Relaxed structures: InGaAlN3

The amount of Ge in InGaAlN3 was varied, by putting it in place of one Ga atom (site 2 of 2) in cells of 36 and 24 atoms. In each cell the atoms and the lattice relaxed.

Ge substituting for Ga (site 2 of 2) in InGaAlN3 (P3m1), 16.7% Ge, relaxed in PBEsol (VASP):
{"group": "P31m", "cell": {"a": 5.651, "c": 16.164}, "sites": [["Al", "1a", 0, 0, 0.6645], ["Al", "2b", "1/3", "2/3", 0.6649], ["Al", "3c", 0, 0.6683, 0.1684], ["Ga", "1a", 0, 0, 0.3226], ["Ga", "2b", "1/3", "2/3", 0.0085], ["Ga", "2b", "1/3", "2/3", 0.3218], ["Ge", "1a", 0, 0, 0.0097], ["In", "3c", 0, 0.6663, 0.4939], ["In", "3c", 0, 0.6669, 0.8342], ["N", "1a", 0, 0, 0.2], ["N", "1a", 0, 0, 0.5492], ["N", "1a", 0, 0, 0.8958], ["N", "2b", "1/3", "2/3", 0.1982], ["N", "2b", "1/3", "2/3", 0.5496], ["N", "2b", "1/3", "2/3", 0.8913], ["N", "3c", 0, 0.6662, 0.3578], ["N", "3c", 0, 0.6674, 0.6999], ["N", "3c", 0, 0.678, 0.049]]}

Ge substituting for Ga (site 2 of 2) in InGaAlN3 (P3m1), 25% Ge, relaxed in PBEsol (VASP):
24
Lattice="3.2762 0 0 -1.6381 -2.8372 0 0 0 -32.2295" pbc="T T T"
N 0 -1.891 -30.541
In 0 0 -29.54
N 0 0 -27.365
Al 0 -1.891 -26.801
N 0 -1.891 -24.943
In 0 0 -24.05
N 0 0 -21.884
Ga 0 -1.891 -21.269
N 0 -1.891 -19.318
Al 0 0 -18.768
N 0 0 -16.879
Ga 0 -1.891 -16.261
N 0 -1.891 -14.336
In 0 0 -13.468
N 0 0 -11.277
Al 0 -1.891 -10.742
N 0 -1.891 -8.863
In 0 0 -7.997
N 0 0 -5.791
Ga 0 -1.891 -5.225
N 0 -1.891 -3.231
Al 0 0 -2.748
N 0 0 -0.794
Ge 0 -1.891 -0.167
